Relaxed structures: Mg3Cd

A uniaxial stress strained Mg3Cd along [001]. Positive strain is tensile. The atoms and the rest of the lattice relaxed, so that the only stress is the imposed one.

Mg3Cd (Pm-3m), +0.8% uniaxial strain along [001], relaxed in PBEsol (VASP):
{"group": "P4/mmm", "cell": {"a": 4.392, "c": 4.438}, "sites": [["Cd", "1a", 0, 0, 0], ["Mg", "1c", 0.5, 0.5, 0], ["Mg", "2e", 0, 0.5, 0.5]]}

Mg3Cd (Pm-3m), +1.6% uniaxial strain along [001], relaxed in PBEsol (VASP):
{"group": "P4/mmm", "cell": {"a": 4.378, "c": 4.474}, "sites": [["Cd", "1a", 0, 0, 0], ["Mg", "1c", 0.5, 0.5, 0], ["Mg", "2e", 0, 0.5, 0.5]]}

Mg3Cd (Pm-3m), +2.4% uniaxial strain along [001], relaxed in PBEsol (VASP):
{"group": "P4/mmm", "cell": {"a": 4.364, "c": 4.509}, "sites": [["Cd", "1a", 0, 0, 0], ["Mg", "1c", 0.5, 0.5, 0], ["Mg", "2e", 0, 0.5, 0.5]]}

Mg3Cd (Pm-3m), +2.4% uniaxial strain along [001], other dimensions held, relaxed in PBEsol (VASP):
{"group": "P4/mmm", "cell": {"a": 4.403, "c": 4.509}, "sites": [["Cd", "1a", 0, 0, 0], ["Mg", "1c", 0.5, 0.5, 0], ["Mg", "2e", 0, 0.5, 0.5]]}
